Relaxed structures: Hf2Nb3N5

In Hf2Nb3N5, every Nb atom was replaced by Mo or W. Each began in the structure of Hf2Nb3N5, and the atoms and the lattice relaxed within its symmetry.

Hf2Nb3N5 (R-3m), unstable to distortion according to a learned potential, relaxed in PBEsol (VASP):
{"group": "R-3m", "cell": {"a": 3.133, "c": 38.159}, "sites": [["Hf", "6c", 0, 0, 0.2986], ["N", "3a", 0, 0, 0], ["N", "6c", 0, 0, 0.1989], ["N", "6c", 0, 0, 0.4012], ["Nb", "3b", 0, 0, 0.5], ["Nb", "6c", 0, 0, 0.1012]]}

Hf2W3N5 (R-3m), held on the lattice of Hf2Nb3N5, relaxed in PBEsol (VASP):
{"group": "R-3m", "cell": {"a": 3.133, "c": 38.16}, "sites": [["Hf", "6c", 0, 0, 0.298], ["N", "3a", 0, 0, 0], ["N", "6c", 0, 0, 0.1983], ["N", "6c", 0, 0, 0.4034], ["W", "3b", 0, 0, 0.5], ["W", "6c", 0, 0, 0.0997]]}
